Computed properties of CaMgPCl (R3m)

CaMgPCl was modelled from CaMgPBr (R3m; itself made from MgS by substitution) by replacing Br by Cl.

The geometry is from PBE+D3(BJ) (GPAW, 550 eV cutoff) under symmetry constraints. Single-point runs followed with the hybrid PBE0@PBE (GPAW) and GLLB-SC (GPAW). Values from the machine-learned potential MACE-MPA-0+D3(BJ) follow a separate relaxation.

Computing times, on virtual CPUs of a shared server
Method | k-points | One run
PBE+D3(BJ) (GPAW) | 8×8×8 | 97 s on 2 CPUs
GLLB-SC (GPAW) | 8×8×8 | 2.1 min on 2 CPUs
PBE0@PBE (GPAW) | 5×5×5 | 3.7 min on 2 CPUs
MACE-MPA-0+D3(BJ) | n/a | under 1 s on 1 CPU
One run is the wall time to compute the 4-atom cell from scratch, at fixed geometry with those k-points, plus any analysis of its bands, orbitals and charges, which differs between methods.

A machine-learned potential finds that this structure, once disturbed, distorts and gains at least 53 meV per atom. The formation energy's elemental references include orthorhombic P.

{"space_group": "R3m (No. 160, hexagonal axes)", "abc_angstrom": [4.023, 4.023, 19.27], "angles": [90, 90, 120], "sites": [["Mg", "3a", 0, 0, 0.0239], ["P", "3a", 0, 0, 0.7404], ["Ca", "3a", 0, 0, 0.4907], ["Cl", "3a", 0, 0, 0.2451]]}

Ca has 3 Cl at 2.87 and 3 P at 2.83 Å; Mg has 3 P at 2.51 Å.

At 0 K, MACE-MPA-0+D3(BJ) finds it unstable against strain.

Property | Method and value
Band gap (eV) | PBE+D3(BJ) gives 1.91, PBE0@PBE gives 3.35, GLLB-SC gives 3.58
Formation energy (eV/atom) | PBE+D3(BJ) gives −1.470, MACE-MPA-0+D3(BJ) gives −1.500
Volume per atom (Å³) | PBE+D3(BJ) gives 22.50, MACE-MPA-0+D3(BJ) gives 22.47
Harmonic-mean electron mass (m_e) | GLLB-SC gives 0.482

In PBE+D3(BJ) the gap is nearly direct; the valence edge is mainly P p; the conduction edge is mainly Ca d.